Relaxed structures: GeSi2O6

Biaxial strain was applied to GeSi2O6 in the (001) plane. Positive strain is tensile. Indices refer to the conventional cell of the ordered crystal (C2). On the hexagonal axes of the simpler crystal in which Si and Ge aren't told apart, (001) is of the type {0001}. The atoms and the rest of the lattice relaxed, so that the only stress is the imposed one.

GeSi2O6 (C2), +0.8% biaxial strain in the (001) plane, relaxed in PBE (VASP):
{"group": "C2", "cell": {"a": 8.878, "b": 5.045, "c": 5.557, "beta": 90.72}, "sites": [["Ge", "2a", 0, 0.4729, 0], ["O", "4c", 0.0705, 0.6747, 0.7703], ["O", "4c", 0.141, 0.2659, 0.1187], ["O", "4c", 0.2138, 0.0583, 0.5458], ["Si", "4c", 0.2333, 0.7646, 0.6632]]}

GeSi2O6 (C2), +1.6% biaxial strain in the (001) plane, relaxed in PBE (VASP):
{"group": "C2", "cell": {"a": 8.948, "b": 5.085, "c": 5.541, "beta": 90.77}, "sites": [["Ge", "2a", 0, 0.4751, 0], ["O", "4c", 0.0729, 0.6769, 0.7732], ["O", "4c", 0.1392, 0.2691, 0.1205], ["O", "4c", 0.2145, 0.0531, 0.5422], ["Si", "4c", 0.2343, 0.7634, 0.6635]]}

GeSi2O6 (C2), +2.4% biaxial strain in the (001) plane, relaxed in PBE (VASP):
{"group": "C2", "cell": {"a": 9.019, "b": 5.125, "c": 5.525, "beta": 90.84}, "sites": [["Ge", "2a", 0, 0.4779, 0], ["O", "4c", 0.0752, 0.6794, 0.7763], ["O", "4c", 0.1375, 0.2727, 0.1223], ["O", "4c", 0.2152, 0.047, 0.5376], ["Si", "4c", 0.2352, 0.7619, 0.6637]]}

GeSi2O6 (C2), +2.4% biaxial strain in the (001) plane, other dimensions held, relaxed in PBE (VASP):
{"group": "C2", "cell": {"a": 9.019, "b": 5.125, "c": 5.575, "beta": 90.7}, "sites": [["Ge", "2a", 0, 0.4793, 0], ["O", "4c", 0.0768, 0.6802, 0.779], ["O", "4c", 0.1359, 0.2743, 0.1258], ["O", "4c", 0.2153, 0.0445, 0.5352], ["Si", "4c", 0.2362, 0.7612, 0.6636]]}
